Relaxed structures: TaNbC2

The outermost plane of C on both faces of a (10-10) film of TaNbC2 was replaced by Si, P or Ge. The film has 12 atoms in its cell. They relaxed, at the in-plane lattice that an earlier step gave it.

A (10-10) film of TaNbC2, about 8 Å thick, relaxed in PBEsol (GPAW):
12
Lattice="3.1103 0 0 0 5.5229 0 0 0 20.1829" pbc="T T F"
C 0 4.133 6.78
Ta 1.555 2.815 7.424
Nb 1.555 5.462 7.416
C 0 1.394 8.316
C 1.555 4.125 9.19
Nb 0 0 10.091
Ta 0 2.761 10.091
C 1.555 1.398 10.993
C 0 4.129 11.867
Nb 1.555 0.061 12.767
Ta 1.555 2.708 12.759
C 0 1.39 13.403

A (10-10) film of TaNbC2, about 8 Å thick, relaxed in PBE (our DFT code):
12
Lattice="3.1103 0 0 0 5.5229 0 0 0 20.1829" pbc="T T F"
C 0 4.13 6.721
Ta 1.555 2.815 7.386
Nb 1.555 5.467 7.374
C 0 1.4 8.298
C 1.555 4.119 9.17
Nb 0 0 10.091
Ta 0 2.761 10.091
C 1.555 1.404 11.013
C 0 4.123 11.885
Nb 1.555 0.056 12.809
Ta 1.555 2.708 12.797
C 0 1.393 13.462

A (10-10) film of TaNbC2, about 8 Å thick, with Si for the outermost C, relaxed in PBEsol (GPAW):
12
Lattice="3.1103 0 0 0 5.5229 0 0 0 19.6226" pbc="T T F"
Si 0 4.266 5.612
Ta 1.555 2.817 7.151
Nb 1.555 0.045 7.319
C 0 1.47 7.96
C 1.555 4.113 8.877
Nb 0 0 9.811
Ta 0 2.761 9.811
C 1.555 1.41 10.746
C 0 4.052 11.663
Nb 1.555 5.478 12.304
Ta 1.555 2.706 12.472
Si 0 1.256 14.011

A (10-10) film of TaNbC2, about 8 Å thick, with Si for the outermost C, relaxed in PBE (our DFT code):
12
Lattice="3.1103 0 0 0 5.5229 0 0 0 19.6226" pbc="T T F"
Si 0 4.163 5.51
Ta 1.555 2.774 7.136
Nb 1.555 5.517 7.187
C 0 1.423 7.962
C 1.555 4.112 8.85
Nb 0 0 9.811
Ta 0 2.761 9.811
C 1.555 1.411 10.773
C 0 4.1 11.661
Nb 1.555 0.006 12.435
Ta 1.555 2.749 12.487
Si 0 1.36 14.113

A (10-10) film of TaNbC2, about 8 Å thick, with P for the outermost C, relaxed in PBEsol (GPAW):
12
Lattice="3.1103 0 0 0 5.5229 0 0 0 19.6226" pbc="T T F"
P 0 4.139 5.749
Nb 1.555 0.004 7.226
Ta 1.555 2.76 7.206
C 0 1.407 8.003
C 1.555 4.123 8.865
Nb 0 0 9.811
Ta 0 2.761 9.811
C 1.555 1.4 10.758
C 0 4.115 11.62
Ta 1.555 2.763 12.416
Nb 1.555 5.518 12.397
P 0 1.383 13.874

A (10-10) film of TaNbC2, about 8 Å thick, with P for the outermost C, relaxed in PBE (our DFT code):
12
Lattice="3.1103 0 0 0 5.5229 0 0 0 19.6226" pbc="T T F"
P 0 4.128 5.669
Ta 1.555 2.76 7.166
Nb 1.555 5.522 7.172
C 0 1.411 7.984
C 1.555 4.116 8.845
Nb 0 0 9.811
Ta 0 2.761 9.811
C 1.555 1.406 10.778
C 0 4.112 11.639
Nb 1.555 0.001 12.45
Ta 1.555 2.763 12.457
P 0 1.395 13.954

A (10-10) film of TaNbC2, about 8 Å thick, with Ge for the outermost C, relaxed in PBEsol (GPAW):
12
Lattice="3.1103 0 0 0 5.5229 0 0 0 19.6226" pbc="T T F"
Ge 0 4.304 5.495
Ta 1.555 2.839 7.164
Nb 1.555 0.065 7.352
C 0 1.487 7.948
C 1.555 4.118 8.886
Nb 0 0 9.811
Ta 0 2.761 9.811
C 1.555 1.405 10.737
C 0 4.036 11.675
Nb 1.555 5.458 12.271
Ta 1.555 2.684 12.459
Ge 0 1.219 14.127

A (10-10) film of TaNbC2, about 8 Å thick, with Ge for the outermost C, relaxed in PBE (our DFT code):
12
Lattice="3.1103 0 0 0 5.5229 0 0 0 19.6226" pbc="T T F"
Ge 0 4.175 5.367
Ta 1.555 2.78 7.144
Nb 1.555 5.52 7.214
C 0 1.429 7.955
C 1.555 4.111 8.853
Nb 0 0 9.811
Ta 0 2.761 9.811
C 1.555 1.412 10.77
C 0 4.094 11.668
Nb 1.555 0.003 12.409
Ta 1.555 2.743 12.479
Ge 0 1.348 14.256
